Relaxed structures: VPd6Cu5

In VPd6Cu5, one Cu atom in 15 (site 3 of 3) was replaced by Ag or Pt. All runs used one cell of 36 atoms, in which the atoms and the lattice relaxed.

VPd6Cu5 (C2/m), relaxed in r2SCAN:
{"group": "C2/m", "cell": {"a": 3.942, "b": 11.817, "c": 6.875, "beta": 90.01}, "sites": [["Cu", "2c", 0, 0, 0.5], ["Cu", "4g", 0, 0.3317, 0], ["Cu", "4h", 0, 0.3348, 0.5], ["Pd", "4i", 0.0001, 0.5, 0.7571], ["Pd", "8j", 0.0001, 0.1651, 0.7514], ["V", "2a", 0, 0, 0]]}

VPd6Cu5 (C2/m), relaxed in PBEsol:
{"group": "C2/m", "cell": {"a": 3.884, "b": 11.656, "c": 6.946, "beta": 90.02}, "sites": [["Cu", "2c", 0, 0, 0.5], ["Cu", "4g", 0, 0.3322, 0], ["Cu", "4h", 0, 0.335, 0.5], ["Pd", "4i", 0, 0.5, 0.2428], ["Pd", "8j", 0.0001, 0.1653, 0.7512], ["V", "2a", 0, 0, 0]]}

VPd6Cu5 (started in C2/m), relaxed in HSEsol (doubtful: it relaxed to a cell whose proportions differ from the given one's by over 8%):
{"group": "Cmmm", "cell": {"a": 4.031, "b": 12.031, "c": 6.465}, "sites": [["Cu", "2d", 0, 0, 0.5], ["Cu", "4i", 0, 0.3313, 0], ["Cu", "4j", 0, 0.3328, 0.5], ["Pd", "4l", 0, 0.5, 0.2446], ["Pd", "8n", 0, 0.1635, 0.2466], ["V", "2a", 0, 0, 0]]}

VPd6Cu5 (C2/m), relaxed in HSE06 (doubtful: it relaxed to a cell whose proportions differ from the given one's by over 8%):
{"group": "C2/m", "cell": {"a": 4.094, "b": 12.219, "c": 6.493, "beta": 90.01}, "sites": [["Cu", "2c", 0, 0, 0.5], ["Cu", "4g", 0, 0.331, 0], ["Cu", "4h", 0, 0.3327, 0.5], ["Pd", "4i", 0, 0.5, 0.7561], ["Pd", "8j", 0, 0.1629, 0.2459], ["V", "2a", 0, 0, 0]]}

Ag substituting for Cu (site 3 of 3) in VPd6Cu5 (C2/m), 1 in 15, relaxed in r2SCAN:
36
Lattice="-3.9451 0 6.9583 5.9174 -5.9083 -0.0001 5.9174 5.9083 -0.0001" pbc="T T T"
Cu 7.914 -3.895 0.008
Cu 5.965 -1.99 0.002
V 3.945 0.037 0
V 7.908 -0.018 0.005
Cu 9.862 1.951 0
Cu 3.945 3.917 0
Pd 3.973 -1.948 1.636
Pd 1.966 0.029 1.631
Pd 5.918 -3.961 1.724
Pd 5.917 0.007 1.677
Pd 9.865 -0.006 1.698
Pd 7.885 1.916 1.664
Pd 5.874 3.957 1.691
Pd 7.898 -1.946 1.762
Pd 3.945 1.956 1.75
Cu 3.945 -3.964 3.469
Ag 1.972 -1.965 3.479
Cu 5.893 -1.946 3.456
Cu -0.009 -0.002 3.489
Cu 3.954 -0.002 3.47
Cu 7.89 0.027 3.479
Cu 1.972 1.925 3.479
Cu 5.917 1.944 3.489
Cu 3.97 3.963 3.502
Pd 3.944 1.947 5.234
Pd 0 1.956 5.208
Pd 1.964 3.962 5.196
Pd 1.977 -3.992 5.294
Pd 3.988 -1.951 5.267
Pd -0.029 -1.948 5.322
Pd -1.973 0.007 5.281
Pd 1.979 0.029 5.327
Pd 5.915 -0.006 5.26
V 7.871 -0.018 6.952
Cu 1.948 2.013 6.95
Cu 3.897 3.919 6.956

Ag substituting for Cu (site 3 of 3) in VPd6Cu5 (C2/m), 1 in 15, relaxed in PBEsol:
36
Lattice="-3.8876 0 7.0235 5.8308 -5.8285 -0.0004 5.8308 5.8285 -0.0004" pbc="T T T"
Cu 7.795 -3.854 0.006
Cu 5.869 -1.957 0.001
V 3.887 0.031 0
V 7.786 -0.014 0.004
Cu 9.718 1.926 -0.001
Cu 3.887 3.871 0
Pd 5.832 -3.903 1.741
Pd 3.913 -1.926 1.665
Pd 1.939 0.025 1.654
Pd 5.831 0.005 1.694
Pd 9.72 -0.004 1.709
Pd 7.77 1.898 1.688
Pd 5.793 3.901 1.709
Pd 7.78 -1.924 1.772
Pd 3.887 1.932 1.763
Cu 3.889 -3.914 3.503
Ag 1.943 -1.935 3.511
Cu 5.81 -1.918 3.495
Cu -0.012 0.001 3.518
Cu 3.899 0.001 3.505
Cu 7.774 0.021 3.511
Cu 1.943 1.902 3.511
Cu 5.828 1.915 3.519
Cu 3.907 3.911 3.528
Pd 1.947 -3.931 5.335
Pd 3.924 -1.928 5.314
Pd -1.944 0.005 5.329
Pd 5.829 -0.004 5.314
Pd 0 1.932 5.26
Pd 3.886 1.926 5.281
Pd 1.937 3.905 5.25
Pd -0.026 -1.926 5.358
Pd 1.947 0.025 5.369
Cu 1.922 1.975 7.017
Cu 3.848 3.872 7.022
V 1.931 5.814 7.019

Ag substituting for Cu (site 3 of 3) in VPd6Cu5 (C2/m), 1 in 15, relaxed in HSE06 (doubtful: it relaxed to a cell whose proportions differ from the given one's by over 8%):
36
Lattice="-4.0839 0 6.6074 6.1286 -6.0926 0.0015 6.1286 6.0926 0.0015" pbc="T T T"
Cu 8.195 -3.996 0.011
V 8.219 -0.026 0.008
V 4.086 0.052 0.001
Cu 10.214 2.012 0.003
Cu 4.086 4.035 0.001
Cu 8.112 4.025 0.004
Pd 4.118 -1.981 1.525
Pd 2.032 0.034 1.539
Pd 6.127 -4.117 1.623
Pd 6.131 0.011 1.59
Pd 10.221 -0.009 1.639
Pd 8.166 1.941 1.561
Pd 4.091 1.999 1.65
Pd 6.074 4.11 1.604
Pd 8.19 -1.982 1.664
Cu 4.076 -4.052 3.293
Ag 2.044 -2.047 3.305
Cu 6.11 -2.032 3.267
Cu 0.014 -0.013 3.327
Cu 4.074 -0.013 3.283
Cu 8.172 0.024 3.306
Cu 2.044 2.006 3.305
Cu 6.14 2.04 3.318
Cu 4.106 4.061 3.344
Pd 2.026 4.111 4.947
Pd 4.142 -1.983 5.007
Pd -2.044 0.011 5.019
Pd 6.123 -0.009 4.974
Pd -0.003 1.999 4.959
Pd 4.089 1.976 4.988
Pd 2.05 -4.152 5.05
Pd -0.031 -1.981 5.084
Pd 2.055 0.034 5.071
Cu 2.104 -2.067 6.607
V 8.126 -0.026 6.604
Cu 2.021 2.096 6.6

Pt substituting for Cu (site 3 of 3) in VPd6Cu5 (C2/m), 1 in 15, relaxed in r2SCAN:
36
Lattice="-3.9249 0 7.0259 5.8864 -5.8655 -0.0005 5.8864 5.8655 -0.0005" pbc="T T T"
Cu 7.873 -3.873 0.017
Cu 5.929 -1.982 0.035
V 3.924 0.044 0
V 7.876 -0.019 0.021
Cu 9.811 1.94 -0.001
Cu 3.924 3.89 0
Pd 1.953 0.005 1.634
Pd 3.931 -1.928 1.653
Pd 5.885 0.011 1.699
Pd 9.818 -0.003 1.721
Pd 7.843 1.916 1.669
Pd 5.863 3.933 1.695
Pd 5.884 -3.937 1.756
Pd 7.86 -1.936 1.789
Pd 3.929 1.942 1.771
Cu 3.889 -3.901 3.504
Pt 1.962 -1.945 3.513
Cu 5.856 -1.929 3.491
Cu 0.026 -0.027 3.525
Cu 3.898 -0.027 3.5
Cu 7.848 0.032 3.512
Cu 1.962 1.899 3.513
Cu 5.921 1.965 3.521
Cu 3.954 3.937 3.534
Pd 1.95 3.93 5.236
Pd 3.947 -1.932 5.33
Pd -1.962 0.011 5.326
Pd 5.879 -0.003 5.304
Pd -0.005 1.942 5.254
Pd 3.926 1.929 5.269
Pd 1.967 -3.949 5.356
Pd -0.007 -1.928 5.372
Pd 1.97 0.005 5.392
V 7.821 -0.019 7.003
Cu 1.937 1.992 7.007
Cu 3.881 3.883 6.99

Pt substituting for Cu (site 3 of 3) in VPd6Cu5 (C2/m), 1 in 15, relaxed in PBEsol:
36
Lattice="-3.869 0 7.0872 5.8015 -5.791 -0.0011 5.8015 5.791 -0.0011" pbc="T T T"
Cu 5.833 -1.95 0.025
V 3.868 0.034 -0.001
V 7.755 -0.017 0.014
Cu 9.669 1.919 -0.002
Cu 1.952 1.955 0.012
Cu 3.868 3.846 -0.001
Pd 3.876 -1.908 1.687
Pd 1.927 0.005 1.661
Pd 5.802 0.007 1.713
Pd 9.673 -0.001 1.728
Pd 7.731 1.897 1.698
Pd 5.781 3.88 1.717
Pd 5.8 -3.88 1.768
Pd 7.743 -1.915 1.791
Pd 3.87 1.919 1.779
Cu 3.841 -3.861 3.537
Pt 1.933 -1.915 3.543
Cu 5.781 -1.904 3.528
Cu 3.852 -0.017 3.534
Cu 7.735 0.021 3.542
Cu 1.933 1.884 3.543
Cu 5.827 1.93 3.547
Cu 0.014 -0.017 3.552
Cu 3.887 3.887 3.557
Pd -0.004 1.919 5.306
Pd 3.868 1.911 5.317
Pd 1.925 3.876 5.293
Pd 1.937 -3.893 5.387
Pd -0.01 -1.908 5.399
Pd 3.887 -1.911 5.368
Pd -1.936 0.007 5.373
Pd 1.939 0.005 5.425
Pd 5.796 -0.001 5.356
V 7.714 -0.017 7.07
Cu 1.915 1.955 7.074
Cu 3.835 3.841 7.06

Pt substituting for Cu (site 3 of 3) in VPd6Cu5 (C2/m), 1 in 15, relaxed in HSEsol:
36
Lattice="-3.964 0 6.7518 5.9485 -5.9065 0.0014 5.9485 5.9065 0.0014" pbc="T T T"
Cu 7.96 -3.884 0.028
Cu 6.003 -2.007 0.046
V 7.973 -0.025 0.031
V 3.966 0.058 0.001
Cu 9.914 1.952 0.002
Cu 3.966 3.911 0.001
Pd 3.964 -1.922 1.561
Pd 1.971 -0.003 1.555
Pd 5.948 0.018 1.629
Pd 7.923 1.917 1.581
Pd 5.927 3.978 1.618
Pd 5.946 -3.989 1.677
Pd 7.952 -1.936 1.73
Pd 9.925 -0.004 1.666
Pd 3.976 1.945 1.698
Cu 5.904 -1.955 3.343
Cu 3.918 -3.901 3.364
Pt 1.984 -1.977 3.377
Cu 0.046 -0.04 3.395
Cu 3.921 -0.04 3.358
Cu 7.932 0.049 3.378
Cu 1.984 1.907 3.377
Cu 5.997 2.005 3.391
Cu 4.012 3.951 3.412
Pd 1.964 3.97 5.025
Pd 3.989 -1.928 5.137
Pd -1.981 0.018 5.124
Pd 5.939 -0.004 5.091
Pd -0.009 1.945 5.056
Pd 3.97 1.918 5.078
Pd 1.993 -3.99 5.174
Pd 0.003 -1.922 5.193
Pd 1.996 -0.003 5.198
V 7.891 -0.025 6.725
Cu 1.956 2.022 6.727
Cu 3.912 3.899 6.709

Pt substituting for Cu (site 3 of 3) in VPd6Cu5 (C2/m), 1 in 15, relaxed in HSE06:
36
Lattice="-4.0224 0 6.7916 6.0371 -5.9939 0.0021 6.0371 5.9939 0.0021" pbc="T T T"
Cu 8.078 -3.94 0.03
Cu 6.091 -2.042 0.049
V 8.092 -0.023 0.031
V 4.025 0.057 0.001
Cu 10.062 1.987 0.003
Cu 4.025 3.964 0.001
Pd 4.021 -1.943 1.567
Pd 1.999 -0.006 1.559
Pd 6.036 0.019 1.633
Pd 8.041 1.94 1.589
Pd 6.017 4.042 1.625
Pd 6.034 -4.055 1.685
Pd 8.072 -1.958 1.735
Pd 10.075 -0.004 1.671
Pd 4.036 1.969 1.704
Cu 3.974 -3.956 3.384
Pt 2.014 -2.008 3.397
Cu 5.994 -1.984 3.363
Cu 0.051 -0.043 3.416
Cu 3.976 -0.043 3.378
Cu 8.051 0.048 3.399
Cu 2.014 1.937 3.397
Cu 6.09 2.038 3.413
Cu 4.071 4.01 3.434
Pd 6.027 -0.004 5.128
Pd 4.031 1.939 5.112
Pd -0.009 1.969 5.09
Pd 1.992 4.036 5.061
Pd 2.023 -4.054 5.208
Pd 4.047 -1.952 5.171
Pd 0.006 -1.943 5.227
Pd -2.009 0.019 5.161
Pd 2.028 -0.006 5.235
Cu 3.973 3.952 6.747
V 8.009 -0.023 6.767
Cu 1.987 2.054 6.766
